Relaxed structures: BiScAl2O6

Hydrostatic pressure was applied to BiScAl2O6. The atoms and the lattice relaxed at each pressure.

BiScAl2O6 (I-42m), unstable to distortion according to a learned potential, relaxed in PBEsol (GPAW):
{"group": "I-42m", "cell": {"a": 5.198, "c": 7.453}, "sites": [["Al", "4d", 0, 0.5, 0.25], ["Bi", "2a", 0, 0, 0], ["O", "4c", 0, 0.5, 0], ["O", "8i", 0.1823, 0.1823, 0.7283], ["Sc", "2b", 0, 0, 0.5]]}

BiScAl2O6 (I-42m), unstable to distortion according to a learned potential, relaxed in r2SCAN+rVV10 (VASP):
{"group": "I-42m", "cell": {"a": 5.182, "c": 7.432}, "sites": [["Al", "4d", 0, 0.5, 0.25], ["Bi", "2a", 0, 0, 0], ["O", "4c", 0, 0.5, 0], ["O", "8i", 0.1852, 0.1852, 0.73], ["Sc", "2b", 0, 0, 0.5]]}

BiScAl2O6 (I-42m), unstable to distortion according to a learned potential, relaxed in PBE (CP2K):
{"group": "I-42m", "cell": {"a": 5.263, "c": 7.498}, "sites": [["Al", "4d", 0, 0.5, 0.25], ["Bi", "2a", 0, 0, 0], ["O", "4c", 0, 0.5, 0], ["O", "8i", 0.184, 0.184, 0.7273], ["Sc", "2b", 0, 0, 0.5]]}

BiScAl2O6 (I-42m), at 2 GPa, relaxed in PBEsol (GPAW):
{"group": "I-42m", "cell": {"a": 5.177, "c": 7.44}, "sites": [["Al", "4d", 0, 0.5, 0.25], ["Bi", "2a", 0, 0, 0], ["O", "4c", 0, 0.5, 0], ["O", "8i", 0.1825, 0.1825, 0.7283], ["Sc", "2b", 0, 0, 0.5]]}

BiScAl2O6 (I-42m), at 2 GPa, relaxed in LDA (VASP):
{"group": "I-42m", "cell": {"a": 5.121, "c": 7.383}, "sites": [["Al", "4d", 0, 0.5, 0.25], ["Bi", "2a", 0, 0, 0], ["O", "4c", 0, 0.5, 0], ["O", "8i", 0.1837, 0.1837, 0.7283], ["Sc", "2b", 0, 0, 0.5]]}

BiScAl2O6 (I-42m), at 2 GPa, relaxed in PBE (CP2K):
{"group": "I-42m", "cell": {"a": 5.239, "c": 7.486}, "sites": [["Al", "4d", 0, 0.5, 0.25], ["Bi", "2a", 0, 0, 0], ["O", "4c", 0, 0.5, 0], ["O", "8i", 0.1843, 0.1843, 0.7274], ["Sc", "2b", 0, 0, 0.5]]}

BiScAl2O6 (I-42m), at 4 GPa, relaxed in PBEsol (GPAW):
{"group": "I-42m", "cell": {"a": 5.158, "c": 7.427}, "sites": [["Al", "4d", 0, 0.5, 0.25], ["Bi", "2a", 0, 0, 0], ["O", "4c", 0, 0.5, 0], ["O", "8i", 0.1826, 0.1826, 0.7283], ["Sc", "2b", 0, 0, 0.5]]}

BiScAl2O6 (I-42m), at 4 GPa, relaxed in LDA (VASP):
{"group": "I-42m", "cell": {"a": 5.104, "c": 7.37}, "sites": [["Al", "4d", 0, 0.5, 0.25], ["Bi", "2a", 0, 0, 0], ["O", "4c", 0, 0.5, 0], ["O", "8i", 0.1838, 0.1838, 0.7283], ["Sc", "2b", 0, 0, 0.5]]}

BiScAl2O6 (I-42m), at 4 GPa, relaxed in PBE (CP2K):
{"group": "I-42m", "cell": {"a": 5.217, "c": 7.473}, "sites": [["Al", "4d", 0, 0.5, 0.25], ["Bi", "2a", 0, 0, 0], ["O", "4c", 0, 0.5, 0], ["O", "8i", 0.1845, 0.1845, 0.7274], ["Sc", "2b", 0, 0, 0.5]]}

BiScAl2O6 (I-42m), at 8 GPa, relaxed in PBEsol (GPAW):
{"group": "I-42m", "cell": {"a": 5.121, "c": 7.402}, "sites": [["Al", "4d", 0, 0.5, 0.25], ["Bi", "2a", 0, 0, 0], ["O", "4c", 0, 0.5, 0], ["O", "8i", 0.1829, 0.1829, 0.7283], ["Sc", "2b", 0, 0, 0.5]]}

BiScAl2O6 (I-42m), at 8 GPa, relaxed in LDA (VASP):
{"group": "I-42m", "cell": {"a": 5.071, "c": 7.346}, "sites": [["Al", "4d", 0, 0.5, 0.25], ["Bi", "2a", 0, 0, 0], ["O", "4c", 0, 0.5, 0], ["O", "8i", 0.1841, 0.1841, 0.7283], ["Sc", "2b", 0, 0, 0.5]]}

BiScAl2O6 (I-42m), at 8 GPa, relaxed in r2SCAN+rVV10 (VASP):
{"group": "I-42m", "cell": {"a": 5.111, "c": 7.381}, "sites": [["Al", "4d", 0, 0.5, 0.25], ["Bi", "2a", 0, 0, 0], ["O", "4c", 0, 0.5, 0], ["O", "8i", 0.1858, 0.1858, 0.73], ["Sc", "2b", 0, 0, 0.5]]}

BiScAl2O6 (I-42m), at 8 GPa, relaxed in PBE (CP2K):
{"group": "I-42m", "cell": {"a": 5.177, "c": 7.447}, "sites": [["Al", "4d", 0, 0.5, 0.25], ["Bi", "2a", 0, 0, 0], ["O", "4c", 0, 0.5, 0], ["O", "8i", 0.1849, 0.1849, 0.7275], ["Sc", "2b", 0, 0, 0.5]]}
